Ca2Ge4Se3S3 (P2/m)

This crystal was modelled from CaSn2Se3 (P-3m1) by making a 1 + 1 superlattice of Se and S (11-20) planes ({110} on the underlying cubic axes), then replacing Sn by Ge.

The geometry is from PBEsol (420 eV cutoff) under symmetry constraints. Values from the hybrid HSE06 and the machine-learned potential SevenNet-l3i5 follow a separate relaxation.

Computing times, on virtual CPUs of a shared AMD EPYC server
Method | k-points | One run
PBEsol | 7×4×3 | 55 s on 1 CPU
r2SCAN | 7×4×3 | 90 s on 1 CPU
HSE06 | 4×3×2 | 73 s on 2 CPUs
HISS | 4×3×2 | 92 s on 2 CPUs
SevenNet-l3i5 | n/a | under 1 s on 1 CPU
One run is the wall time to compute the 12-atom cell from scratch, at fixed geometry with those k-points, plus any analysis of its bands, orbitals and charges, which differs between methods. Semilocal runs correct the energies, forces and stresses of HSE06 and HISS for a coarse k-mesh, and a single run's time leaves them out.

A machine-learned potential finds that this structure, once disturbed, distorts and gains at least 16 meV per atom. The formation energy's elemental references include the S8 molecule. The HSE06 k-mesh is coarse, which can put its gap about 0.05 eV off.

The crystal is monoclinic (P2/m). Its primitive cell in extended XYZ format, in Å:
12
Lattice="0 0 -3.9412 -0.0001 -6.8294 0 -9.7113 -0.0002 0" pbc="T T T"
Ca 0 0 0
Ca 0 -3.415 -1.971
S -4.856 0 0
S -8.011 -2.272 0
S -1.701 -4.558 0
Se -4.856 -3.415 -1.971
Se -7.977 -5.694 -1.971
Se -1.734 -1.135 -1.971
Ge -3.314 -2.268 0
Ge -3.294 -5.687 -1.971
Ge -6.397 -4.562 0
Ge -6.417 -1.143 -1.971

Property | Method and value
Band gap (eV) | PBEsol gives 0.69, HSE06 gives 1.23
Formation energy (eV/atom) | PBEsol gives −0.820, HSE06 gives −0.785, SevenNet-l3i5 gives −0.753
Volume per atom (Å³) | PBEsol gives 21.78, HSE06 gives 22.59, SevenNet-l3i5 gives 23.33
Bulk modulus (GPa) | PBEsol gives 64, SevenNet-l3i5 gives 44

In PBEsol the gap is direct; the valence edge is mainly Se p, Ge s and S p; the conduction edge is mainly Ge p.

At 0 K, PBEsol finds it unstable, with imaginary vibration at the zone centre (down to 77i cm⁻¹).